Relaxed structures: AlSb

In AlSb, one Al atom in 27 was replaced by B or Ta. All runs used one cell of 54 atoms, in which the atoms and the lattice relaxed.

B substituting for Al in AlSb (F-43m), 1 in 27, relaxed in HSE06:
{"group": "F-43m", "cell": {"a": 18.408}, "sites": [["Al", "16e", 0.1667, 0.1667, 0.6667], ["Al", "16e", 0.1669, 0.1669, 0.3331], ["Al", "24f", 0, 0, 0.3334], ["Al", "48h", 0.0001, 0.1643, 0.8357], ["B", "4a", 0, 0, 0], ["Sb", "4d", 0.25, 0.25, 0.75], ["Sb", "16e", 0.0745, 0.0745, 0.0745], ["Sb", "16e", 0.0835, 0.0835, 0.4165], ["Sb", "24g", 0.0828, 0.25, 0.25], ["Sb", "48h", 0.0834, 0.0834, 0.75]]}

Ta substituting for Al in AlSb (F-43m), 1 in 27, spin-polarized, relaxed in HSE06:
{"group": "F-43m", "cell": {"a": 18.542}, "sites": [["Al", "16e", 0.1666, 0.1666, 0.3334], ["Al", "16e", 0.1667, 0.1667, 0.6667], ["Al", "24f", 0, 0, 0.3333], ["Al", "48h", 0.0003, 0.1674, 0.8326], ["Sb", "4d", 0.25, 0.25, 0.75], ["Sb", "16e", 0.0833, 0.0833, 0.4167], ["Sb", "16e", 0.0853, 0.0853, 0.0853], ["Sb", "24g", 0.0835, 0.25, 0.25], ["Sb", "48h", 0.0834, 0.0834, 0.7499], ["Ta", "4a", 0, 0, 0]]}
